Relaxed structures: TaWS4

In TaWS4, every W atom was replaced by Nb, Mo or Sn. Each began in the structure of TaWS4, and the atoms and the lattice relaxed within its symmetry.

TaNbS4 (P-6m2), relaxed in r2SCAN+D3(BJ) (VASP):
{"group": "P-6m2", "cell": {"a": 3.326, "c": 12.233}, "sites": [["Nb", "1e", "2/3", "1/3", 0], ["S", "2g", 0, 0, 0.1269], ["S", "2i", "2/3", "1/3", 0.3733], ["Ta", "1b", 0, 0, 0.5]]}

TaNbS4 (P-6m2), relaxed in rev-vdW-DF2 (VASP):
{"group": "P-6m2", "cell": {"a": 3.32, "c": 12.219}, "sites": [["Nb", "1e", "2/3", "1/3", 0], ["S", "2g", 0, 0, 0.1283], ["S", "2i", "2/3", "1/3", 0.3716], ["Ta", "1b", 0, 0, 0.5]]}

TaMoS4 (P-6m2), relaxed in r2SCAN+D3(BJ) (VASP):
{"group": "P-6m2", "cell": {"a": 3.248, "c": 12.258}, "sites": [["Mo", "1e", "2/3", "1/3", 0], ["S", "2g", 0, 0, 0.1246], ["S", "2i", "2/3", "1/3", 0.3715], ["Ta", "1b", 0, 0, 0.5]]}

TaSnS4 (P-6m2), unstable to distortion according to a learned potential, relaxed in r2SCAN+D3(BJ) (VASP):
{"group": "P-6m2", "cell": {"a": 3.442, "c": 12.256}, "sites": [["S", "2g", 0, 0, 0.1318], ["S", "2i", "2/3", "1/3", 0.3762], ["Sn", "1e", "2/3", "1/3", 0], ["Ta", "1b", 0, 0, 0.5]]}

TaSnS4 (P-6m2), unstable to distortion according to a learned potential, relaxed in rev-vdW-DF2 (VASP):
{"group": "P-6m2", "cell": {"a": 3.45, "c": 12.134}, "sites": [["S", "2g", 0, 0, 0.1354], ["S", "2i", "2/3", "1/3", 0.3741], ["Sn", "1e", "2/3", "1/3", 0], ["Ta", "1b", 0, 0, 0.5]]}
